Relaxed structures: HfPtPd2

In HfPtPd2, a fraction x of the Hf atoms was replaced by Zr. Every composition used one cell of 16 atoms with 4 of these sites, and the atoms and the lattice relaxed.

HfPtPd2 (P4/mmm), relaxed in PBEsol (Quantum ESPRESSO):
{"group": "P4/mmm", "cell": {"a": 3.945, "c": 3.995}, "sites": [["Hf", "1a", 0, 0, 0], ["Pd", "2e", 0, 0.5, 0.5], ["Pt", "1c", 0.5, 0.5, 0]]}

Hf3ZrPt4Pd8 (I4/mmm), relaxed in PBEsol (Quantum ESPRESSO):
{"group": "I4/mmm", "cell": {"a": 7.897, "c": 7.999}, "sites": [["Hf", "2b", 0, 0, 0.5], ["Hf", "4c", 0, 0.5, 0], ["Pd", "16n", 0, 0.2503, 0.2501], ["Pt", "8h", 0.2496, 0.2496, 0.5], ["Zr", "2a", 0, 0, 0]]}

HfZrPt2Pd4 (P4/mmm), relaxed in PBEsol (Quantum ESPRESSO):
{"group": "P4/mmm", "cell": {"a": 5.588, "c": 4.004}, "sites": [["Hf", "1c", 0.5, 0.5, 0], ["Pd", "4k", 0.2505, 0.2505, 0.5], ["Pt", "2f", 0, 0.5, 0], ["Zr", "1a", 0, 0, 0]]}
